Relaxed structures: In3AlN3As

Biaxial strain was applied to In3AlN3As in the (100) plane. Positive strain is tensile. Indices refer to the conventional cell of the ordered crystal (Pm). The atoms and the rest of the lattice relaxed, so that the only stress is the imposed one.

In3AlN3As (Pm), relaxed in r2SCAN (VASP):
{"group": "Pm", "cell": {"a": 5.874, "b": 3.669, "c": 6.279, "beta": 91.69}, "sites": [["Al", "1a", 0.471, 0, 0.8762], ["As", "1b", 0.6219, 0.5, 0.6845], ["In", "1a", 0.9801, 0, 0.1589], ["In", "1b", 0.061, 0.5, 0.6677], ["In", "1b", 0.4802, 0.5, 0.2966], ["N", "1a", 0.154, 0, 0.85], ["N", "1a", 0.6038, 0, 0.1473], ["N", "1b", 0.108, 0.5, 0.3189]]}

In3AlN3As (Pm), relaxed in PBEsol (VASP):
{"group": "Pm", "cell": {"a": 5.866, "b": 3.659, "c": 6.264, "beta": 91.62}, "sites": [["Al", "1a", 0.4705, 0, 0.8766], ["As", "1b", 0.6231, 0.5, 0.6834], ["In", "1a", 0.9796, 0, 0.1592], ["In", "1b", 0.0622, 0.5, 0.6674], ["In", "1b", 0.4797, 0.5, 0.296], ["N", "1a", 0.152, 0, 0.8502], ["N", "1a", 0.6048, 0, 0.1486], ["N", "1b", 0.1081, 0.5, 0.3187]]}

In3AlN3As (Pm), relaxed in LDA (CP2K):
{"group": "Pm", "cell": {"a": 5.83, "b": 3.633, "c": 6.22, "beta": 91.61}, "sites": [["Al", "1a", 0.4709, 0, 0.8761], ["As", "1b", 0.6219, 0.5, 0.6843], ["In", "1a", 0.9797, 0, 0.1591], ["In", "1b", 0.0607, 0.5, 0.6677], ["In", "1b", 0.4802, 0.5, 0.2964], ["N", "1a", 0.1534, 0, 0.8502], ["N", "1a", 0.6048, 0, 0.1473], ["N", "1b", 0.1085, 0.5, 0.3189]]}

In3AlN3As (Pm), -2.4% biaxial strain in the (100) plane, relaxed in r2SCAN (VASP):
{"group": "Pm", "cell": {"a": 5.964, "b": 3.581, "c": 6.129, "beta": 91.77}, "sites": [["Al", "1a", 0.4698, 0, 0.8749], ["As", "1b", 0.6283, 0.5, 0.6848], ["In", "1a", 0.9743, 0, 0.1579], ["In", "1b", 0.0585, 0.5, 0.6674], ["In", "1b", 0.4752, 0.5, 0.2978], ["N", "1a", 0.1582, 0, 0.851], ["N", "1a", 0.6057, 0, 0.1485], ["N", "1b", 0.11, 0.5, 0.3177]]}

In3AlN3As (Pm), -2.4% biaxial strain in the (100) plane, relaxed in LDA (CP2K) (doubtful: the k-mesh, or the interpolation on it, may be too coarse):
{"group": "Pm", "cell": {"a": 5.924, "b": 3.546, "c": 6.071, "beta": 91.68}, "sites": [["Al", "1a", 0.4693, 0, 0.8751], ["As", "1b", 0.6287, 0.5, 0.6848], ["In", "1a", 0.9737, 0, 0.1581], ["In", "1b", 0.0583, 0.5, 0.6673], ["In", "1b", 0.475, 0.5, 0.2976], ["N", "1a", 0.1576, 0, 0.8514], ["N", "1a", 0.6068, 0, 0.1482], ["N", "1b", 0.1107, 0.5, 0.3174]]}

In3AlN3As (Pm), -1.2% biaxial strain in the (100) plane, relaxed in r2SCAN (VASP):
{"group": "Pm", "cell": {"a": 5.918, "b": 3.625, "c": 6.204, "beta": 91.71}, "sites": [["Al", "1a", 0.4704, 0, 0.8755], ["As", "1b", 0.625, 0.5, 0.6846], ["In", "1a", 0.9773, 0, 0.1585], ["In", "1b", 0.0597, 0.5, 0.6676], ["In", "1b", 0.4778, 0.5, 0.2971], ["N", "1a", 0.156, 0, 0.8504], ["N", "1a", 0.6048, 0, 0.1478], ["N", "1b", 0.109, 0.5, 0.3184]]}

In3AlN3As (Pm), -1.2% biaxial strain in the (100) plane, relaxed in PBEsol (VASP):
{"group": "Pm", "cell": {"a": 5.912, "b": 3.615, "c": 6.189, "beta": 91.65}, "sites": [["Al", "1a", 0.4698, 0, 0.8759], ["As", "1b", 0.6264, 0.5, 0.6835], ["In", "1a", 0.9766, 0, 0.1588], ["In", "1b", 0.0609, 0.5, 0.6672], ["In", "1b", 0.4772, 0.5, 0.2966], ["N", "1a", 0.1541, 0, 0.8507], ["N", "1a", 0.6058, 0, 0.1491], ["N", "1b", 0.1092, 0.5, 0.3181]]}

In3AlN3As (Pm), -1.2% biaxial strain in the (100) plane, relaxed in LDA (CP2K):
{"group": "Pm", "cell": {"a": 5.875, "b": 3.59, "c": 6.145, "beta": 91.64}, "sites": [["Al", "1a", 0.4702, 0, 0.8755], ["As", "1b", 0.6252, 0.5, 0.6846], ["In", "1a", 0.9768, 0, 0.1586], ["In", "1b", 0.0594, 0.5, 0.6676], ["In", "1b", 0.4777, 0.5, 0.297], ["N", "1a", 0.1554, 0, 0.8507], ["N", "1a", 0.6058, 0, 0.1477], ["N", "1b", 0.1095, 0.5, 0.3183]]}

In3AlN3As (Pm), +1.2% biaxial strain in the (100) plane, relaxed in r2SCAN (VASP):
{"group": "Pm", "cell": {"a": 5.829, "b": 3.713, "c": 6.355, "beta": 91.68}, "sites": [["Al", "1a", 0.4717, 0, 0.8768], ["As", "1b", 0.6189, 0.5, 0.6844], ["In", "1a", 0.9827, 0, 0.1591], ["In", "1b", 0.0625, 0.5, 0.6678], ["In", "1b", 0.4824, 0.5, 0.2961], ["N", "1a", 0.1521, 0, 0.8497], ["N", "1a", 0.6027, 0, 0.1469], ["N", "1b", 0.1069, 0.5, 0.3192]]}

In3AlN3As (Pm), +1.2% biaxial strain in the (100) plane, relaxed in PBEsol (VASP):
{"group": "Pm", "cell": {"a": 5.82, "b": 3.703, "c": 6.339, "beta": 91.61}, "sites": [["Al", "1a", 0.4713, 0, 0.8772], ["As", "1b", 0.6199, 0.5, 0.6832], ["In", "1a", 0.9823, 0, 0.1595], ["In", "1b", 0.0638, 0.5, 0.6676], ["In", "1b", 0.4819, 0.5, 0.2954], ["N", "1a", 0.1501, 0, 0.8499], ["N", "1a", 0.6038, 0, 0.1482], ["N", "1b", 0.107, 0.5, 0.3191]]}

In3AlN3As (Pm), +1.2% biaxial strain in the (100) plane, relaxed in LDA (CP2K):
{"group": "Pm", "cell": {"a": 5.785, "b": 3.677, "c": 6.294, "beta": 91.61}, "sites": [["Al", "1a", 0.4716, 0, 0.8767], ["As", "1b", 0.6188, 0.5, 0.6842], ["In", "1a", 0.9824, 0, 0.1593], ["In", "1b", 0.0622, 0.5, 0.6678], ["In", "1b", 0.4825, 0.5, 0.2959], ["N", "1a", 0.1514, 0, 0.8498], ["N", "1a", 0.6037, 0, 0.147], ["N", "1b", 0.1073, 0.5, 0.3192]]}

In3AlN3As (Pm), +2.4% biaxial strain in the (100) plane, relaxed in r2SCAN (VASP):
{"group": "Pm", "cell": {"a": 5.785, "b": 3.757, "c": 6.43, "beta": 91.67}, "sites": [["Al", "1a", 0.4724, 0, 0.8775], ["As", "1b", 0.616, 0.5, 0.6844], ["In", "1a", 0.9852, 0, 0.1592], ["In", "1b", 0.0641, 0.5, 0.668], ["In", "1b", 0.4845, 0.5, 0.2955], ["N", "1a", 0.1503, 0, 0.8496], ["N", "1a", 0.6017, 0, 0.1465], ["N", "1b", 0.1058, 0.5, 0.3194]]}

In3AlN3As (Pm), +2.4% biaxial strain in the (100) plane, relaxed in PBEsol (VASP):
{"group": "Pm", "cell": {"a": 5.774, "b": 3.747, "c": 6.414, "beta": 91.6}, "sites": [["Al", "1a", 0.4721, 0, 0.8778], ["As", "1b", 0.6168, 0.5, 0.6831], ["In", "1a", 0.9849, 0, 0.1597], ["In", "1b", 0.0654, 0.5, 0.6678], ["In", "1b", 0.484, 0.5, 0.2948], ["N", "1a", 0.1482, 0, 0.8497], ["N", "1a", 0.6027, 0, 0.1477], ["N", "1b", 0.1058, 0.5, 0.3193]]}

In3AlN3As (Pm), +2.4% biaxial strain in the (100) plane, relaxed in LDA (CP2K):
{"group": "Pm", "cell": {"a": 5.739, "b": 3.72, "c": 6.369, "beta": 91.61}, "sites": [["Al", "1a", 0.4724, 0, 0.8773], ["As", "1b", 0.6158, 0.5, 0.684], ["In", "1a", 0.985, 0, 0.1596], ["In", "1b", 0.0639, 0.5, 0.668], ["In", "1b", 0.4846, 0.5, 0.2953], ["N", "1a", 0.1495, 0, 0.8496], ["N", "1a", 0.6026, 0, 0.1467], ["N", "1b", 0.1062, 0.5, 0.3195]]}

In3AlN3As (Pm), +2.4% biaxial strain in the (100) plane, other dimensions held, relaxed in r2SCAN (VASP):
{"group": "Pm", "cell": {"a": 5.874, "b": 3.757, "c": 6.43, "beta": 91.74}, "sites": [["Al", "1a", 0.4716, 0, 0.8773], ["As", "1b", 0.6175, 0.5, 0.6846], ["In", "1a", 0.9837, 0, 0.1589], ["In", "1b", 0.0619, 0.5, 0.6681], ["In", "1b", 0.4827, 0.5, 0.2959], ["N", "1a", 0.1526, 0, 0.8497], ["N", "1a", 0.6025, 0, 0.1461], ["N", "1b", 0.1075, 0.5, 0.3193]]}

In3AlN3As (Pm), +2.4% biaxial strain in the (100) plane, other dimensions held, relaxed in PBEsol (VASP):
{"group": "Pm", "cell": {"a": 5.866, "b": 3.747, "c": 6.414, "beta": 91.66}, "sites": [["Al", "1a", 0.4713, 0, 0.8777], ["As", "1b", 0.6183, 0.5, 0.6834], ["In", "1a", 0.9833, 0, 0.1594], ["In", "1b", 0.063, 0.5, 0.668], ["In", "1b", 0.4822, 0.5, 0.2952], ["N", "1a", 0.1507, 0, 0.8498], ["N", "1a", 0.6036, 0, 0.1474], ["N", "1b", 0.1076, 0.5, 0.3192]]}

In3AlN3As (Pm), +2.4% biaxial strain in the (100) plane, other dimensions held, relaxed in LDA (CP2K):
{"group": "Pm", "cell": {"a": 5.83, "b": 3.72, "c": 6.369, "beta": 91.66}, "sites": [["Al", "1a", 0.4716, 0, 0.8772], ["As", "1b", 0.6173, 0.5, 0.6842], ["In", "1a", 0.9834, 0, 0.1593], ["In", "1b", 0.0616, 0.5, 0.6682], ["In", "1b", 0.4828, 0.5, 0.2956], ["N", "1a", 0.1519, 0, 0.8498], ["N", "1a", 0.6035, 0, 0.1463], ["N", "1b", 0.1079, 0.5, 0.3194]]}
